Relaxed structures: Ge8SiC

Biaxial strain was applied to Ge8SiC in the (001) plane. Positive strain is tensile. Indices refer to the conventional cell of the ordered crystal (Imm2). On the tetragonal axes of the simpler crystal in which C and Si aren't told apart, (001) is of the type {001}. The atoms and the rest of the lattice relaxed, so that the only stress is the imposed one.

Ge8SiC (Imm2), relaxed in HSE06 (our DFT code):
{"group": "Imm2", "cell": {"a": 3.84, "b": 3.84, "c": 27.317}, "sites": [["C", "2a", 0, 0, 0.1996], ["Ge", "2a", 0, 0, 0.398], ["Ge", "2a", 0, 0, 0.608], ["Ge", "2a", 0, 0, 0.7912], ["Ge", "2b", 0, 0.5, 0.0546], ["Ge", "2b", 0, 0.5, 0.2377], ["Ge", "2b", 0, 0.5, 0.4518], ["Ge", "2b", 0, 0.5, 0.6615], ["Ge", "2b", 0, 0.5, 0.8445], ["Si", "2a", 0, 0, 0.0032]]}

Ge8SiC (Imm2), relaxed in vdW-DF-C09 (SIESTA):
{"group": "Imm2", "cell": {"a": 3.878, "b": 3.882, "c": 27.625}, "sites": [["C", "2b", 0, 0.5, 0.1995], ["Ge", "2a", 0, 0, 0.0548], ["Ge", "2a", 0, 0, 0.2372], ["Ge", "2a", 0, 0, 0.452], ["Ge", "2a", 0, 0, 0.6617], ["Ge", "2a", 0, 0, 0.8441], ["Ge", "2b", 0, 0.5, 0.398], ["Ge", "2b", 0, 0.5, 0.6082], ["Ge", "2b", 0, 0.5, 0.791], ["Si", "2b", 0, 0.5, 0.0034]]}

Ge8SiC (Imm2), -1.2% biaxial strain in the (001) plane, relaxed in r2SCAN (our DFT code):
{"group": "Imm2", "cell": {"a": 3.794, "b": 3.796, "c": 27.509}, "sites": [["C", "2a", 0, 0, 0.1996], ["Ge", "2a", 0, 0, 0.3981], ["Ge", "2a", 0, 0, 0.6079], ["Ge", "2a", 0, 0, 0.7914], ["Ge", "2b", 0, 0.5, 0.0545], ["Ge", "2b", 0, 0.5, 0.2379], ["Ge", "2b", 0, 0.5, 0.4517], ["Ge", "2b", 0, 0.5, 0.6613], ["Ge", "2b", 0, 0.5, 0.8445], ["Si", "2a", 0, 0, 0.0031]]}

Ge8SiC (Imm2), -1.2% biaxial strain in the (001) plane, relaxed in PBEsol (our DFT code):
{"group": "Imm2", "cell": {"a": 3.787, "b": 3.792, "c": 27.546}, "sites": [["C", "2b", 0, 0.5, 0.1996], ["Ge", "2a", 0, 0, 0.0549], ["Ge", "2a", 0, 0, 0.2369], ["Ge", "2a", 0, 0, 0.4518], ["Ge", "2a", 0, 0, 0.6621], ["Ge", "2a", 0, 0, 0.8441], ["Ge", "2b", 0, 0.5, 0.398], ["Ge", "2b", 0, 0.5, 0.6084], ["Ge", "2b", 0, 0.5, 0.7909], ["Si", "2b", 0, 0.5, 0.0034]]}

Ge8SiC (Imm2), -1.2% biaxial strain in the (001) plane, relaxed in HSE06 (our DFT code):
{"group": "Imm2", "cell": {"a": 3.794, "b": 3.794, "c": 27.546}, "sites": [["C", "2b", 0, 0.5, 0.1996], ["Ge", "2a", 0, 0, 0.0546], ["Ge", "2a", 0, 0, 0.2376], ["Ge", "2a", 0, 0, 0.4518], ["Ge", "2a", 0, 0, 0.6615], ["Ge", "2a", 0, 0, 0.8445], ["Ge", "2b", 0, 0.5, 0.398], ["Ge", "2b", 0, 0.5, 0.608], ["Ge", "2b", 0, 0.5, 0.7912], ["Si", "2b", 0, 0.5, 0.0032]]}

Ge8SiC (Imm2), -1.2% biaxial strain in the (001) plane, relaxed in vdW-DF-C09 (SIESTA):
{"group": "Imm2", "cell": {"a": 3.831, "b": 3.835, "c": 27.84}, "sites": [["C", "2a", 0, 0, 0.1996], ["Ge", "2a", 0, 0, 0.398], ["Ge", "2a", 0, 0, 0.6082], ["Ge", "2a", 0, 0, 0.791], ["Ge", "2b", 0, 0.5, 0.0548], ["Ge", "2b", 0, 0.5, 0.2371], ["Ge", "2b", 0, 0.5, 0.4519], ["Ge", "2b", 0, 0.5, 0.6618], ["Ge", "2b", 0, 0.5, 0.8441], ["Si", "2a", 0, 0, 0.0034]]}

Ge8SiC (Imm2), -2.4% biaxial strain in the (001) plane, relaxed in r2SCAN (our DFT code):
{"group": "Imm2", "cell": {"a": 3.747, "b": 3.75, "c": 27.738}, "sites": [["C", "2b", 0, 0.5, 0.1996], ["Ge", "2a", 0, 0, 0.0545], ["Ge", "2a", 0, 0, 0.2378], ["Ge", "2a", 0, 0, 0.4517], ["Ge", "2a", 0, 0, 0.6613], ["Ge", "2a", 0, 0, 0.8445], ["Ge", "2b", 0, 0.5, 0.3981], ["Ge", "2b", 0, 0.5, 0.6079], ["Ge", "2b", 0, 0.5, 0.7914], ["Si", "2b", 0, 0.5, 0.0031]]}

Ge8SiC (Imm2), -2.4% biaxial strain in the (001) plane, relaxed in PBEsol (our DFT code):
{"group": "Imm2", "cell": {"a": 3.741, "b": 3.746, "c": 27.805}, "sites": [["C", "2b", 0, 0.5, 0.1996], ["Ge", "2a", 0, 0, 0.0548], ["Ge", "2a", 0, 0, 0.2369], ["Ge", "2a", 0, 0, 0.4518], ["Ge", "2a", 0, 0, 0.6621], ["Ge", "2a", 0, 0, 0.8441], ["Ge", "2b", 0, 0.5, 0.398], ["Ge", "2b", 0, 0.5, 0.6083], ["Ge", "2b", 0, 0.5, 0.791], ["Si", "2b", 0, 0.5, 0.0033]]}

Ge8SiC (Imm2), -2.4% biaxial strain in the (001) plane, relaxed in HSE06 (our DFT code):
{"group": "Imm2", "cell": {"a": 3.748, "b": 3.748, "c": 27.773}, "sites": [["C", "2a", 0, 0, 0.1996], ["Ge", "2a", 0, 0, 0.398], ["Ge", "2a", 0, 0, 0.608], ["Ge", "2a", 0, 0, 0.7913], ["Ge", "2b", 0, 0.5, 0.0545], ["Ge", "2b", 0, 0.5, 0.2376], ["Ge", "2b", 0, 0.5, 0.4518], ["Ge", "2b", 0, 0.5, 0.6616], ["Ge", "2b", 0, 0.5, 0.8445], ["Si", "2a", 0, 0, 0.0032]]}

Ge8SiC (Imm2), -2.4% biaxial strain in the (001) plane, relaxed in vdW-DF-C09 (SIESTA):
{"group": "Imm2", "cell": {"a": 3.785, "b": 3.789, "c": 28.095}, "sites": [["C", "2a", 0, 0, 0.1996], ["Ge", "2a", 0, 0, 0.398], ["Ge", "2a", 0, 0, 0.6083], ["Ge", "2a", 0, 0, 0.791], ["Ge", "2b", 0, 0.5, 0.0548], ["Ge", "2b", 0, 0.5, 0.2371], ["Ge", "2b", 0, 0.5, 0.4519], ["Ge", "2b", 0, 0.5, 0.6619], ["Ge", "2b", 0, 0.5, 0.8441], ["Si", "2a", 0, 0, 0.0033]]}

Ge8SiC (Imm2), -3.6% biaxial strain in the (001) plane, relaxed in r2SCAN (our DFT code):
{"group": "Imm2", "cell": {"a": 3.701, "b": 3.704, "c": 27.969}, "sites": [["C", "2b", 0, 0.5, 0.1996], ["Ge", "2a", 0, 0, 0.0545], ["Ge", "2a", 0, 0, 0.2377], ["Ge", "2a", 0, 0, 0.4517], ["Ge", "2a", 0, 0, 0.6614], ["Ge", "2a", 0, 0, 0.8445], ["Ge", "2b", 0, 0.5, 0.3981], ["Ge", "2b", 0, 0.5, 0.6078], ["Ge", "2b", 0, 0.5, 0.7915], ["Si", "2b", 0, 0.5, 0.0031]]}

Ge8SiC (Imm2), -3.6% biaxial strain in the (001) plane, relaxed in PBEsol (our DFT code):
{"group": "Imm2", "cell": {"a": 3.695, "b": 3.7, "c": 28.07}, "sites": [["C", "2b", 0, 0.5, 0.1996], ["Ge", "2a", 0, 0, 0.0548], ["Ge", "2a", 0, 0, 0.2368], ["Ge", "2a", 0, 0, 0.4518], ["Ge", "2a", 0, 0, 0.6622], ["Ge", "2a", 0, 0, 0.8441], ["Ge", "2b", 0, 0.5, 0.398], ["Ge", "2b", 0, 0.5, 0.6083], ["Ge", "2b", 0, 0.5, 0.791], ["Si", "2b", 0, 0.5, 0.0033]]}

Ge8SiC (Imm2), -3.6% biaxial strain in the (001) plane, relaxed in HSE06 (our DFT code):
{"group": "Imm2", "cell": {"a": 3.702, "b": 3.702, "c": 27.999}, "sites": [["C", "2a", 0, 0, 0.1996], ["Ge", "2a", 0, 0, 0.398], ["Ge", "2a", 0, 0, 0.608], ["Ge", "2a", 0, 0, 0.7913], ["Ge", "2b", 0, 0.5, 0.0545], ["Ge", "2b", 0, 0.5, 0.2375], ["Ge", "2b", 0, 0.5, 0.4518], ["Ge", "2b", 0, 0.5, 0.6616], ["Ge", "2b", 0, 0.5, 0.8445], ["Si", "2a", 0, 0, 0.0032]]}

Ge8SiC (Imm2), -3.6% biaxial strain in the (001) plane, relaxed in vdW-DF-C09 (SIESTA):
{"group": "Imm2", "cell": {"a": 3.738, "b": 3.742, "c": 28.389}, "sites": [["C", "2a", 0, 0, 0.1996], ["Ge", "2a", 0, 0, 0.3981], ["Ge", "2a", 0, 0, 0.6082], ["Ge", "2a", 0, 0, 0.7911], ["Ge", "2b", 0, 0.5, 0.0547], ["Ge", "2b", 0, 0.5, 0.2371], ["Ge", "2b", 0, 0.5, 0.4519], ["Ge", "2b", 0, 0.5, 0.6619], ["Ge", "2b", 0, 0.5, 0.8442], ["Si", "2a", 0, 0, 0.0033]]}

Ge8SiC (Imm2), -3.6% biaxial strain in the (001) plane, other dimensions held, relaxed in r2SCAN (our DFT code):
{"group": "Imm2", "cell": {"a": 3.701, "b": 3.704, "c": 27.282}, "sites": [["C", "2a", 0, 0, 0.1996], ["Ge", "2a", 0, 0, 0.398], ["Ge", "2a", 0, 0, 0.608], ["Ge", "2a", 0, 0, 0.7913], ["Ge", "2b", 0, 0.5, 0.0546], ["Ge", "2b", 0, 0.5, 0.2376], ["Ge", "2b", 0, 0.5, 0.4517], ["Ge", "2b", 0, 0.5, 0.6616], ["Ge", "2b", 0, 0.5, 0.8444], ["Si", "2a", 0, 0, 0.0032]]}

Ge8SiC (Imm2), -3.6% biaxial strain in the (001) plane, other dimensions held, relaxed in PBEsol (our DFT code):
{"group": "Imm2", "cell": {"a": 3.695, "b": 3.7, "c": 27.289}, "sites": [["C", "2b", 0, 0.5, 0.1996], ["Ge", "2a", 0, 0, 0.0549], ["Ge", "2a", 0, 0, 0.2367], ["Ge", "2a", 0, 0, 0.4518], ["Ge", "2a", 0, 0, 0.6624], ["Ge", "2a", 0, 0, 0.844], ["Ge", "2b", 0, 0.5, 0.3979], ["Ge", "2b", 0, 0.5, 0.6085], ["Ge", "2b", 0, 0.5, 0.7908], ["Si", "2b", 0, 0.5, 0.0034]]}

Ge8SiC (Imm2), -3.6% biaxial strain in the (001) plane, other dimensions held, relaxed in HSE06 (our DFT code):
{"group": "Imm2", "cell": {"a": 3.702, "b": 3.702, "c": 27.32}, "sites": [["C", "2b", 0, 0.5, 0.1996], ["Ge", "2a", 0, 0, 0.0547], ["Ge", "2a", 0, 0, 0.2373], ["Ge", "2a", 0, 0, 0.4518], ["Ge", "2a", 0, 0, 0.6619], ["Ge", "2a", 0, 0, 0.8444], ["Ge", "2b", 0, 0.5, 0.398], ["Ge", "2b", 0, 0.5, 0.6082], ["Ge", "2b", 0, 0.5, 0.7911], ["Si", "2b", 0, 0.5, 0.0032]]}

Ge8SiC (Imm2), -3.6% biaxial strain in the (001) plane, other dimensions held, relaxed in vdW-DF-C09 (SIESTA):
{"group": "Imm2", "cell": {"a": 3.738, "b": 3.742, "c": 27.631}, "sites": [["C", "2a", 0, 0, 0.1996], ["Ge", "2a", 0, 0, 0.398], ["Ge", "2a", 0, 0, 0.6084], ["Ge", "2a", 0, 0, 0.7908], ["Ge", "2b", 0, 0.5, 0.0548], ["Ge", "2b", 0, 0.5, 0.2368], ["Ge", "2b", 0, 0.5, 0.452], ["Ge", "2b", 0, 0.5, 0.6622], ["Ge", "2b", 0, 0.5, 0.8441], ["Si", "2a", 0, 0, 0.0034]]}
